Relaxed structures: GeO2

The crystal structure of GeO2 was changed from P3121 to Pnnm or P3221. The composition was held, and the atoms and the lattice relaxed within each structure's symmetry.

GeO2 (P3121), relaxed in PBE (VASP):
{"group": "P3_121", "cell": {"a": 5.089, "c": 5.766}, "sites": [["Ge", "3a", 0, 0.4553, "2/3"], ["O", "6c", 0.0991, 0.7017, 0.425]]}

GeO2 (P3121), relaxed in LDA (CP2K):
{"group": "P3_121", "cell": {"a": 4.877, "c": 5.582}, "sites": [["Ge", "3a", 0, 0.4477, "2/3"], ["O", "6c", 0.0847, 0.6916, 0.4197]]}

GeO2 (P42/mnm), relaxed in PBE (VASP):
{"group": "P4_2/mnm", "cell": {"a": 4.486, "c": 2.908}, "sites": [["Ge", "2a", 0, 0, 0], ["O", "4f", 0.193, 0.807, 0.5]]}

GeO2 (P3221), relaxed in PBE (VASP):
{"group": "P3_221", "cell": {"a": 5.089, "c": 5.766}, "sites": [["Ge", "3b", 0, 0.4553, "5/6"], ["O", "6c", 0.0991, 0.7017, 0.075]]}

GeO2 (P3221), relaxed in LDA (CP2K):
{"group": "P3_221", "cell": {"a": 4.877, "c": 5.582}, "sites": [["Ge", "3b", 0, 0.4477, "5/6"], ["O", "6c", 0.0847, 0.6916, 0.0803]]}
